Monoclinic MoReTe4 from first principles

The starting structure is that of MoTe2 (P2_1/m), with half of the Mo replaced by Re in one ordered arrangement.

How was it computed?
VASP relaxed the cell in r2SCAN+D3(BJ), with PBE PAW potentials (Mo_sv, Te, Re), a 450 eV cutoff, Gaussian smearing of 0.1 eV. That geometry also served for LDA (GPAW). A copy was also relaxed with rev-vdW-DF2 (VASP).

Computing times, on virtual CPUs of a shared Intel Xeon server
Method | k-points | One run
r2SCAN+D3(BJ) (VASP) | 5×9×2 | not given
r2SCAN+D3(BJ) (GPAW) | 5×9×2 | 3.2 min on 8 CPUs
rev-vdW-DF2 (VASP) | 5×9×2 | not given
LDA (GPAW) | 5×9×2 | 1.8 min on 8 CPUs
SCAN (VASP) | 5×9×2 | not given
One run is the wall time to compute the 12-atom cell from scratch, at fixed geometry with those k-points, plus any analysis of its bands, orbitals and charges, which differs between methods.

A machine-learned potential finds that this structure, once disturbed, distorts and gains at least 37 meV per atom. The density of states is a broadened average over interpolated bands, and can be 20% or more from the value at the Fermi level itself.

Where are the atoms?
The crystal is monoclinic (P21/m). Its primitive cell in extended XYZ format, in Å:
12
Lattice="6.2916 0 -0.0466 0 3.4672 0 -1.0402 0 14.0744" pbc="T T T"
Mo 1.142 0.867 0.088
Mo 4.11 2.6 13.94
Te 3.075 2.6 5.024
Te 2.176 0.867 9.004
Te 3.612 0.867 1.443
Te 1.639 2.6 12.585
Te 0.504 2.6 2.046
Te 4.747 0.867 11.982
Te -0.091 0.867 5.59
Te 5.342 2.6 8.438
Re 1.451 2.6 7.081
Re 3.8 0.867 6.947

What does the calculation predict?
Method | Formation energy (eV/atom) | Volume per atom (Å³) | Density of states within 0.4 eV of E_F (states/eV per atom)
r2SCAN+D3(BJ) | −0.142 | 25.57 | 0.41
rev-vdW-DF2 | −0.094 | 25.56 | 0.46
LDA | n/a | n/a | 0.46

It has no band gap in r2SCAN+D3(BJ), and the states at the Fermi level are mainly Re d and Te p.